Crystal record: WFe2Ni5 (I4/mmm)

This crystal was built from CrFe2Ni5 (I4/mmm) by replacing Cr by W.

Method
We optimised the atoms and lattice with plane-wave PBEsol in our DFT code, keeping the symmetry. We then ran SCAN+rVV10 (VASP) on the result. For comparison we relaxed it with the machine-learned potential PET-OMat-S and r2SCAN (our DFT code).

Computing times, on virtual CPUs of a shared AMD EPYC server
Method | k-points | One run
PBEsol (our DFT code) | 10×10×10 | 92 s on 1 CPU
SCAN+rVV10 (VASP) | 10×10×10 | not given
r2SCAN (our DFT code) | 10×10×10 | 90 s on 1 CPU
PET-OMat-S | n/a | under 1 s on 1 CPU
PBEsol+DMFT (w2dynamics) | 12×12×12 | not given
One run is the wall time to compute the 8-atom cell from scratch, at fixed geometry with those k-points, plus any analysis of its bands, orbitals and charges, which differs between methods. DMFT's k-points and times are for primitive cells, which can have fewer atoms, and one run covers its bands and all the iterations of its loop.

SCAN+rVV10 is the meta-GGA SCAN with nonlocal correlation for dispersion forces. The density of states is a broadened average over interpolated bands, and can be 20% or more from the value at the Fermi level itself. Bulk WFe2Ni5 was computed with parallel spins. At its relaxed geometry under PBEsol, the lower of two antiparallel starts ends about 40 meV per magnetic atom higher, and no other order was tried.

Structure
The crystal is tetragonal (I4/mmm). Its primitive cell in fractional coordinates:
a, b, c = 5.039, 5.039, 5.039 Å; α, β, γ = 120.79°, 120.79°, 88.64°
W 0 0 0
Fe 0.5 0 0.5
Fe 0 0.5 0.5
Ni 0.5 0.5 0
Ni 0.5 0.5 0.5
Ni 0.5 0 0
Ni 0 0 0.5
Ni 0 0.5 0

Properties
Property | PBEsol | PET-OMat-S | SCAN+rVV10 | r2SCAN
Formation energy (eV/atom) | 0.010 | 0.025 | n/a | 0.069
Spin moment per atom (μB) | 0.69 | n/a | 0.72 | 0.73
Volume per atom (Å³) | 11.17 | 11.61 | n/a | 11.44
Bulk modulus (GPa) | 239 | 197 | n/a | 223
Density of states at E_F (states/eV per atom) | 0.92 | n/a | 0.63 | 0.69
Shear modulus (GPa) | 108 | 88 | n/a | 96
Debye temperature from elasticity (K) | 467 | 425 | n/a | 443

It has no band gap in PBEsol, and the states at the Fermi level are mainly Ni d and Fe d. The hybrid HSE06 in our DFT code has no result, as it relaxes the parent to another structure. Dynamical mean-field theory (PBEsol+DMFT in w2dynamics; U = 6.6 eV and J = 0.82 eV on Fe d; U = 8.5 eV and J = 0.93 eV on Ni d) describes the paramagnet at 600 K. Such results depend on U and J. The paramagnet is a bad metal, in which d electrons of Fe scatter too strongly to form quasiparticles, so it has no mass enhancement. It has unscreened d moments of up to 1.6 μB.

Stability
At 0 K, PBEsol finds no imaginary vibration at the zone centre.